Relaxed structures: BaCaTe2

In BaCaTe2, every Ca atom was replaced by Mg or Pb. Each began in the structure of BaCaTe2, and the atoms and the lattice relaxed within its symmetry.

BaCaTe2 (R-3m), relaxed in rMS-RPBEl (VASP):
{"group": "R-3m", "cell": {"a": 4.809, "c": 23.558}, "sites": [["Ba", "3a", 0, 0, 0], ["Ca", "3b", 0, 0, 0.5], ["Te", "6c", 0, 0, 0.2422]]}

BaCaTe2 (R-3m), relaxed in optB88-vdW (SIESTA):
{"group": "R-3m", "cell": {"a": 4.731, "c": 23.256}, "sites": [["Ba", "3a", 0, 0, 0], ["Ca", "3b", 0, 0, 0.5], ["Te", "6c", 0, 0, 0.2413]]}

BaMgTe2 (R-3m), relaxed in rMS-RPBEl (VASP):
{"group": "R-3m", "cell": {"a": 4.623, "c": 22.765}, "sites": [["Ba", "3a", 0, 0, 0], ["Mg", "3b", 0, 0, 0.5], ["Te", "6c", 0, 0, 0.2353]]}

BaMgTe2 (R-3m), relaxed in optB88-vdW (SIESTA):
{"group": "R-3m", "cell": {"a": 4.602, "c": 22.649}, "sites": [["Ba", "3a", 0, 0, 0], ["Mg", "3b", 0, 0, 0.5], ["Te", "6c", 0, 0, 0.236]]}

BaPbTe2 (R-3m), relaxed in optB88-vdW (SIESTA):
{"group": "R-3m", "cell": {"a": 4.827, "c": 23.504}, "sites": [["Ba", "3a", 0, 0, 0], ["Pb", "3b", 0, 0, 0.5], ["Te", "6c", 0, 0, 0.245]]}

BaPbTe2 (R-3m), held on the lattice of BaCaTe2, relaxed in r2SCAN (VASP):
{"group": "R-3m", "cell": {"a": 4.75, "c": 23.358}, "sites": [["Ba", "3a", 0, 0, 0], ["Pb", "3b", 0, 0, 0.5], ["Te", "6c", 0, 0, 0.2441]]}

BaPbTe2 (R-3m), held on the lattice of BaCaTe2, relaxed in PBEsol (Quantum ESPRESSO):
{"group": "R-3m", "cell": {"a": 4.678, "c": 22.968}, "sites": [["Ba", "3a", 0, 0, 0], ["Pb", "3b", 0, 0, 0.5], ["Te", "6c", 0, 0, 0.244]]}

BaPbTe2 (R-3m), held on the lattice of BaCaTe2, relaxed in rMS-RPBEl (VASP):
{"group": "R-3m", "cell": {"a": 4.809, "c": 23.557}, "sites": [["Ba", "3a", 0, 0, 0], ["Pb", "3b", 0, 0, 0.5], ["Te", "6c", 0, 0, 0.2435]]}

BaPbTe2 (R-3m), held on the lattice of BaCaTe2, relaxed in optB88-vdW (SIESTA):
{"group": "R-3m", "cell": {"a": 4.731, "c": 23.257}, "sites": [["Ba", "3a", 0, 0, 0], ["Pb", "3b", 0, 0, 0.5], ["Te", "6c", 0, 0, 0.245]]}
